Tetragonal La2Rh4FeBi3 from first principles

This crystal was built from La2Rh4NiAs3 (P-4m2) by replacing Ni by Fe, then replacing As by Bi.

The geometry is from r2SCAN (our DFT code, 500 eV cutoff) under symmetry constraints. Values from the hybrid HSE06 (our DFT code) and PBEsol (our DFT code) follow a separate relaxation.

Computing times, on virtual CPUs of a shared AMD EPYC server
Method | k-points | One run
r2SCAN (our DFT code) | 7×7×3 | 2.8 min on 1 CPU
PBEsol (our DFT code) | 7×7×3 | 76 s on 1 CPU
r2SCAN+SOC (VASP) | 7×7×3 | not given
rMGGAC (VASP) | 7×7×3 | not given
HSE03 (our DFT code) | 7×7×3 | 1.7 min on 12 CPUs
HSE06 (our DFT code) | 7×7×3 | 84 s on 12 CPUs
PBEsol+DMFT (w2dynamics) | 8×8×4 | not given
One run is the wall time to compute the 10-atom cell from scratch, at fixed geometry with those k-points, plus any analysis of its bands, orbitals and charges, which differs between methods. DMFT's k-points and times are for primitive cells, which can have fewer atoms, and one run covers its bands and all the iterations of its loop.

r2SCAN tends to overstate a metal's moments. HSE06 tends to make a metal's bands too wide and its moments too large, so a GGA is often nearer to measurement. Bulk La2Rh4FeBi3 was computed with parallel spins. At its relaxed geometry under PBEsol, the lower of two antiparallel starts ends about 25 meV per magnetic atom lower, so the moment, gap and stability given are not the ground state's.

Formation energy (eV/atom): r2SCAN gives −0.516, HSE06 gives −0.688, PBEsol gives −0.408
Spin moment per atom (μB): r2SCAN gives 0.28, HSE06 gives 0.27, PBEsol gives 0.30
Volume per atom (Å³): r2SCAN gives 22.12, HSE06 gives 21.97, PBEsol gives 21.44
Bulk modulus (GPa): r2SCAN gives 108, PBEsol gives 119

It has no band gap in r2SCAN. It has none in HSE03 or HSE06 either. RevTPSS in the program VASP has no result, as it failed a test of convergence. Dynamical mean-field theory (PBEsol+DMFT in w2dynamics; U = 6.6 eV and J = 0.82 eV on Fe d; U = 4.5 eV and J = 0.67 eV on Rh d; no 4f states) describes the paramagnet at 600 K. Such results depend on U and J. The paramagnet is a bad metal, in which d electrons of Fe scatter too strongly to form quasiparticles, so it has no mass enhancement. It has unscreened d moments of up to 2.8 μB.

At 0 K, PBEsol finds no imaginary vibration at the zone centre.

data_La2Rh4FeBi3
_symmetry_space_group_name_H-M 'P-4m2'
_symmetry_Int_Tables_number 115
_cell_length_a 4.491
_cell_length_b 4.491
_cell_length_c 10.966
_cell_angle_alpha 90
_cell_angle_beta 90
_cell_angle_gamma 90
loop_
_atom_site_label
_atom_site_fract_x
_atom_site_fract_y
_atom_site_fract_z
Fe1 0 0 0
Bi1 0.5 0.5 0
Bi2 0.5 0 0.3638
Rh1 0.5 0.5 0.5
Rh2 0 0 0.5
Rh3 0.5 0 0.123
La1 0 0.5 0.2382